Relaxed structures from a DFT study of Ag on Ge's site in GeTe (R3m)

They can include metastable forms and reference structures, such as a clean host or a free molecule. Learned potentials proposed many of the starting structures, and made any amorphous part.

A periodic cell (AgGe24Te25, charge -1), relaxed in DD-RSH-CAM:
50
Lattice="0 0 -10.8076 10.4285 6.0209 -3.6025 0 -12.0418 -3.6025" pbc="T T T"
Ge 8.305 -4.859 -14.508
Ge 10.403 -1.221 -14.516
Ag 0.022 -12.022 -14.413
Te 4.18 -2.397 -12.956
Te 8.361 -2.418 -12.977
Te 0.033 -9.544 -12.897
Te 2.124 -5.999 -12.945
Te 6.262 -6.014 -12.947
Te 6.257 1.198 -12.942
Te 8.318 4.798 -12.924
Ge 4.166 -7.268 -10.876
Ge 6.265 -3.629 -10.862
Ge 10.412 -3.629 -10.897
Ge 8.344 -0.01 -10.887
Ge 6.264 3.612 -10.899
Ge 10.373 3.595 -10.906
Ge 2.087 -3.602 -10.833
Ge 4.169 -0.045 -10.835
Te 8.371 -4.802 -9.371
Te 2.103 -8.417 -9.342
Te 0.026 -4.791 -9.324
Te 4.203 -4.828 -9.339
Te 2.178 -1.224 -9.298
Te 6.302 -1.189 -9.343
Te 4.181 2.411 -9.335
Te 8.356 2.403 -9.342
Ge 2.056 -6.023 -7.276
Ge 4.148 -2.428 -7.316
Ge 2.084 1.203 -7.275
Ge 6.221 1.217 -7.272
Ge 10.423 1.217 -7.261
Ge 8.344 4.815 -7.293
Ge 6.223 -6.064 -7.221
Ge 8.356 -2.42 -7.233
Te 0.018 -7.228 -5.753
Te 2.09 -3.595 -5.775
Te 0.017 0.003 -5.762
Te 4.17 -7.23 -5.737
Te 6.297 -3.609 -5.721
Te 4.192 0.002 -5.743
Te 8.357 0.024 -5.736
Te 6.291 3.629 -5.734
Ge 4.163 -4.816 -3.683
Ge 2.066 -1.216 -3.693
Ge 6.24 -1.234 -3.675
Ge 4.127 2.378 -3.683
Ge 2.048 -8.416 -3.63
Ge 8.29 2.394 -3.618
Te 0.031 -2.397 -2.163
Te 2.055 1.179 -2.148

A periodic cell (AgGe24Te25, net moment 1 μB), relaxed in DD-RSH-CAM:
50
Lattice="0 0 -10.8076 10.4285 6.0209 -3.6025 0 -12.0418 -3.6025" pbc="T T T"
Ge 8.32 -4.851 -14.514
Ge 10.393 -1.22 -14.505
Te 4.177 -2.39 -12.957
Te 8.356 -2.414 -12.972
Te 0.02 -9.523 -12.893
Te 2.12 -5.996 -12.947
Te 6.271 -6.007 -12.945
Te 6.26 1.206 -12.943
Te 8.302 4.789 -12.909
Ge 4.169 -7.273 -10.884
Ge 6.262 -3.627 -10.874
Ge 10.404 -3.635 -10.897
Ge 8.345 -0.012 -10.888
Ge 6.268 3.615 -10.871
Ge 10.389 3.605 -10.911
Ge 2.089 -3.619 -10.827
Ge 4.171 -0.054 -10.835
Te 2.114 -8.429 -9.355
Te 8.36 -4.796 -9.37
Te 0.027 -4.789 -9.32
Te 4.222 -4.825 -9.347
Te 2.192 -1.248 -9.293
Te 6.3 -1.194 -9.344
Te 4.18 2.41 -9.325
Te 8.365 2.408 -9.341
Ge 2.055 -6.037 -7.269
Ge 4.142 -2.437 -7.303
Ge 2.066 1.19 -7.281
Ge 6.219 1.221 -7.282
Ge 10.422 1.211 -7.272
Ge 8.344 4.815 -7.296
Ge 6.222 -6.052 -7.225
Ge 8.344 -2.409 -7.224
Te 0.022 -7.234 -5.752
Te 2.091 -3.603 -5.768
Te 0.017 0.005 -5.759
Te 4.189 0.017 -5.754
Te 4.178 -7.23 -5.738
Te 6.298 -3.608 -5.717
Te 8.365 0.04 -5.744
Te 6.294 3.631 -5.747
Ge 4.163 -4.814 -3.685
Ge 2.056 -1.218 -3.693
Ge 6.229 -1.228 -3.666
Ge 4.124 2.376 -3.685
Ag 0.026 -12.024 -3.613
Ge 2.042 -8.409 -3.629
Ge 8.301 2.388 -3.623
Te 0.029 -2.409 -2.165
Te 2.055 1.181 -2.151

A periodic cell (AgGe24Te25, charge -3), relaxed in DD-RSH-CAM:
50
Lattice="0 0 -10.8076 10.4285 6.0209 -3.6025 0 -12.0418 -3.6025" pbc="T T T"
Ge 8.377 -4.819 -14.591
Ge 10.395 -1.276 -14.54
Te 4.168 -2.401 -12.956
Te 8.335 4.803 -12.966
Te 2.119 -5.994 -12.925
Te 6.285 -6.01 -12.914
Te 8.345 -2.414 -12.948
Te 6.208 1.204 -12.857
Te 0.041 -9.562 -12.821
Ge 4.166 -7.279 -10.914
Ge 6.273 -3.693 -10.852
Ge 10.392 -3.668 -10.889
Ge 4.231 -0.02 -10.939
Ge 8.307 0 -10.895
Ge 6.274 3.611 -10.905
Ge 2.049 -3.571 -10.822
Te 4.169 2.404 -9.366
Te 2.086 -8.432 -9.304
Te 0.012 -4.777 -9.308
Te 4.19 -4.844 -9.327
Te 8.321 -4.845 -9.264
Te 6.292 -1.192 -9.317
Te 8.369 2.421 -9.305
Te 2.167 -1.211 -9.207
Ge 0.035 -2.388 -7.394
Ge 2.055 -6.056 -7.263
Ge 6.261 -6.062 -7.3
Ge 4.095 -2.409 -7.338
Ge 2.062 1.182 -7.274
Ge 6.222 1.215 -7.317
Ge 10.379 1.266 -7.261
Ge 8.285 4.769 -7.304
Ge 8.361 -2.472 -7.221
Te 4.156 -7.272 -5.662
Te 0 -7.23 -5.747
Te 2.079 -3.61 -5.732
Te 6.3 -3.622 -5.705
Te 0.006 -0.002 -5.704
Te 4.167 -0.008 -5.7
Te 8.337 0.025 -5.723
Te 6.249 3.604 -5.652
Te 10.389 3.604 -5.652
Ge 2.102 -8.379 -3.721
Ge 4.162 -4.849 -3.69
Ge 2.027 -1.22 -3.693
Ge 6.22 -1.209 -3.675
Ge 4.075 2.34 -3.67
Ge 8.318 2.417 -3.713
Te 1.995 1.145 -2.044
Ag 0.058 0.022 -0.079
